Computed properties of Ca6MgCd3In2 (I4mm)

This crystal was built from Ca3Mg2Al (P4/mmm) by replacing 75% of the Mg by Cd in an ordered pattern, then replacing Al by In.

r2SCAN: meta-GGA DFT (our DFT code), gave the structure
HSE06: hybrid DFT (our DFT code), relaxed for itself
PBEsol: plane-wave DFT (our DFT code), relaxed for itself
SevenNet-0: machine-learned potential, relaxed for itself

Computing times, on virtual CPUs of a shared AMD EPYC server
Method | k-points | One run
r2SCAN (our DFT code) | 6×6×6 | 2.1 min on 1 CPU
PBEsol (our DFT code) | 6×6×6 | 80 s on 1 CPU
LAK (VASP) | 6×6×6 | not given
HSE06 (our DFT code) | 6×6×6 | 53 s on 16 CPUs
HSE03 (our DFT code) | 6×6×6 | 54 s on 16 CPUs
SevenNet-0 | n/a | under 1 s on 1 CPU
One run is the wall time to compute the 12-atom cell from scratch, at fixed geometry with those k-points, plus any analysis of its bands, orbitals and charges, which differs between methods.

HSE06 tends to make a metal's bands too wide and its moments too large, so a GGA is often nearer to measurement. The density of states is a broadened average over interpolated bands, and can be 20% or more from the value at the Fermi level itself.

data_Ca6MgCd3In2
_symmetry_space_group_name_H-M 'I4mm'
_symmetry_Int_Tables_number 107
_cell_length_a 5.448
_cell_length_b 5.448
_cell_length_c 22.998
_cell_angle_alpha 90
_cell_angle_beta 90
_cell_angle_gamma 90
loop_
_atom_site_label
_atom_site_fract_x
_atom_site_fract_y
_atom_site_fract_z
Cd1 0 0 0.0831
Cd2 0 0 0.5851
Cd3 0 0 0.4163
Mg1 0 0 0.9164
In1 0 0 0.2488
In2 0 0 0.7503
Ca1 0 0.5 0.0027
Ca2 0 0.5 0.1658
Ca3 0 0.5 0.3315

Formation energy (eV/atom): r2SCAN gives −0.400, HSE06 gives −0.351, PBEsol gives −0.370, SevenNet-0 gives −0.369
Volume per atom (Å³): r2SCAN gives 28.44, HSE06 gives 29.15, PBEsol gives 27.42, SevenNet-0 gives 29.06
Bulk modulus (GPa): PBEsol gives 35, SevenNet-0 gives 30
Density of states within 0.4 eV of E_F (states/eV per atom): r2SCAN gives 0.55, HSE06 gives 0.48, PBEsol gives 0.59
Shear modulus (GPa): PBEsol gives 26, SevenNet-0 gives 11
Debye temperature from elasticity (K): PBEsol gives 271, SevenNet-0 gives 183
Highest phonon at Γ (cm⁻¹): r2SCAN gives 209, PBEsol gives 208, SevenNet-0 gives 162

It has no band gap in r2SCAN. It has none in HSE06 or HSE03 either.

At 0 K, r2SCAN finds no imaginary vibration at the zone centre.